Relaxed structures: CsAuCdTe2

In CsAuCdTe2, one Te atom in 12 was replaced by Sb, I or Bi. All runs used one cell of 30 atoms, in which the atoms and the lattice relaxed.

CsAuCdTe2 (C2/m), relaxed in PBEsol:
{"group": "C2/m", "cell": {"a": 6.858, "b": 14.692, "c": 7.007, "beta": 90.03}, "sites": [["Au", "4f", 0.25, 0.25, 0.5], ["Cd", "4g", 0, 0.2501, 0], ["Cs", "4i", 0.2498, 0.5, 0.7312], ["Te", "8j", 0.2497, 0.1358, 0.7788]]}

CsAuCdTe2 (C2/m), relaxed in HSE06:
{"group": "C2/m", "cell": {"a": 7.154, "b": 15.134, "c": 7.063, "beta": 90.05}, "sites": [["Au", "4f", 0.25, 0.25, 0.5], ["Cd", "4g", 0, 0.25, 0], ["Cs", "4i", 0.2499, 0, 0.7311], ["Te", "8j", 0.2499, 0.3594, 0.782]]}

Sb substituting for Te in CsAuCdTe2 (C2/m), 1 in 12, relaxed in PBEsol:
30
Lattice="6.9517 0.0329 -7.0695 -3.5124 -7.0836 -7.0718 -3.4898 7.1163 -7.1186" pbc="T T T"
Au -0.521 0.013 -17.77
Te -0.049 1.601 -15.781
Cd 1.74 -0.035 -14.307
Cd -1.733 0.037 -14.098
Cd -5.178 0.204 -14.025
Te 3.337 5.607 -12.775
Te 3.331 1.748 -12.723
Te -0.103 -5.474 -12.596
Te 0.054 -1.635 -12.64
Cs -3.544 -3.5 -12.306
Te -3.345 1.566 -12.324
Cs -0.053 3.69 -12.309
Cs 3.479 -3.638 -12.185
Au 3.015 0.133 -10.725
Au 0.003 -0.003 -10.631
Au -0.029 7.11 -10.621
Au -3.008 -0.221 -10.482
Cs 0.064 -3.565 -8.997
Cs 3.41 3.56 -9.024
Cs -3.526 3.745 -9.041
Te 3.368 -1.519 -8.767
Sb -3.343 -5.388 -8.597
Te -0.134 1.622 -8.623
Te -0.01 5.53 -8.569
Te -3.411 -1.89 -8.539
Cd 5.155 0.204 -7.329
Cd 1.654 0.011 -7.083
Cd -1.807 -0.029 -6.977
Te -0.024 -1.612 -5.458
Au 0.461 0.212 -3.619

Sb substituting for Te in CsAuCdTe2 (C2/m), 1 in 12, relaxed in HSE06:
30
Lattice="7.3071 0.0345 -7.1082 -3.6722 -7.3357 -7.0905 -3.6532 7.3778 -7.1432" pbc="T T T"
Au -0.03 0.056 -17.845
Te 0.037 1.616 -15.783
Cd 1.845 -0.008 -14.25
Cd -5.358 0.196 -14.252
Cd -1.761 0.01 -14.2
Te 3.632 5.938 -12.883
Te 0.065 -1.631 -12.698
Te 3.618 1.688 -12.75
Te -0.176 -5.697 -12.599
Te -3.501 1.585 -12.537
Cs -3.697 -3.649 -12.365
Cs 0.003 3.773 -12.353
Cs 3.647 -3.703 -12.235
Au 0.003 -0.006 -10.686
Au 3.563 0.099 -10.702
Au -0.052 7.367 -10.665
Au -3.55 -0.151 -10.615
Cs -3.643 3.838 -9.09
Cs 0.019 -3.666 -8.988
Cs 3.617 3.682 -9.03
Te 3.578 -1.527 -8.684
Te -0.091 1.605 -8.666
Te -3.653 -1.792 -8.608
Te 0.073 5.756 -8.644
Sb -3.642 -5.676 -8.544
Cd 5.353 0.213 -7.183
Cd -1.868 -0.035 -7.108
Cd 1.739 0.018 -7.099
Te -0.054 -1.579 -5.524
Au 0.016 0.184 -3.569

I substituting for Te in CsAuCdTe2 (C2/m), 1 in 12, relaxed in PBEsol:
30
Lattice="6.8965 0.0191 -7.0186 -3.5027 -7.2613 -7.0544 -3.5001 7.2956 -7.0914" pbc="T T T"
Au 0.505 0.01 -17.603
Te 0.01 1.745 -15.733
Cd -1.805 0.088 -14.312
Cd 1.642 0.038 -14.067
Cd -5.168 -0.108 -13.878
Te -0.193 -1.595 -12.621
Te -3.506 1.752 -12.608
Te -0.126 -5.477 -12.547
Te 3.442 1.627 -12.517
Te 3.433 5.561 -12.429
Cs -0.047 3.503 -12.22
Cs 3.42 -3.42 -12.114
Au -3.485 0.028 -10.66
Au -0.553 0.04 -10.639
Au 3.935 0.042 -10.525
Cs 0.005 -3.535 -9.015
Cs -3.463 3.611 -8.966
Cs 3.339 3.693 -8.949
Te -3.522 -1.645 -8.675
Te -0.083 1.687 -8.687
Te -0.138 5.728 -8.733
Te 3.526 -1.618 -8.573
I -3.562 -5.676 -8.483
Cd 1.725 0.101 -7.195
Cd -1.755 -0.026 -7.112
Cd 5.003 -0.192 -6.602
Te 0.073 -1.596 -5.535
Cs -0.067 3.584 -5.21
Au 2.882 0.082 -3.586
Au -0.057 0.016 -3.546

Bi substituting for Te in CsAuCdTe2 (C2/m), 1 in 12, relaxed in PBEsol:
30
Lattice="6.9623 0.0508 -7.0735 -3.5371 -7.0865 -7.0764 -3.4963 7.1286 -7.1425" pbc="T T T"
Au -0.563 0.047 -17.787
Au -3.568 0.054 -17.71
Te -0.063 1.628 -15.799
Cd 1.725 -0.01 -14.323
Cd -1.749 0.063 -14.118
Cd -5.186 0.201 -14.007
Te 3.335 5.645 -12.789
Te 0.037 -1.614 -12.662
Te 3.33 1.757 -12.738
Te -0.133 -5.464 -12.598
Cs -3.581 -3.482 -12.341
Te -3.351 1.574 -12.318
Cs -0.065 3.708 -12.336
Cs 3.466 -3.609 -12.168
Au 3.008 0.15 -10.734
Au -0.008 0.01 -10.645
Au -3.01 -0.225 -10.491
Cs -3.535 3.786 -9.058
Cs 0.078 -3.522 -9.035
Cs 3.392 3.581 -9.042
Te 3.356 -1.496 -8.768
Bi -3.344 -5.356 -8.643
Te -3.444 -1.892 -8.552
Te -0.146 1.625 -8.627
Te -0.001 5.553 -8.585
Cd 5.148 0.213 -7.323
Cd 1.636 0.022 -7.068
Cd -1.821 -0.038 -6.993
Te -0.05 -1.671 -5.513
Au 0.527 0.176 -3.722

Bi substituting for Te in CsAuCdTe2 (C2/m), 1 in 12, relaxed in HSE06:
30
Lattice="7.3266 0.0457 -7.1149 -3.6922 -7.344 -7.0953 -3.6502 7.3753 -7.1489" pbc="T T T"
Au -0.009 0.067 -17.858
Te 0.046 1.615 -15.788
Cd 1.859 -0.015 -14.266
Cd -1.754 0.001 -14.213
Cd -5.348 0.185 -14.235
Te 3.655 5.968 -12.898
Te 3.637 1.679 -12.771
Te 0.08 -1.644 -12.722
Te -0.229 -5.704 -12.597
Te -3.483 1.571 -12.533
Cs 0.017 3.768 -12.357
Cs 3.677 -3.656 -12.195
Au 0.014 -0.02 -10.708
Au 3.583 0.106 -10.709
Au -3.545 -0.176 -10.624
Cs 3.587 3.697 -9.055
Cs -3.636 3.858 -9.1
Cs 0.053 -3.656 -9.006
Te 3.586 -1.517 -8.687
Te -0.099 1.59 -8.688
Te -3.659 -1.818 -8.618
Te 0.087 5.754 -8.644
Bi -3.667 -5.598 -8.545
Cd 5.339 0.221 -7.159
Cd -1.868 -0.055 -7.122
Cd 1.728 0.014 -7.107
Te -0.056 -1.608 -5.545
Cs -0.038 3.682 -5.3
Au 0.029 0.179 -3.608
Au 3.538 -0.006 -3.508
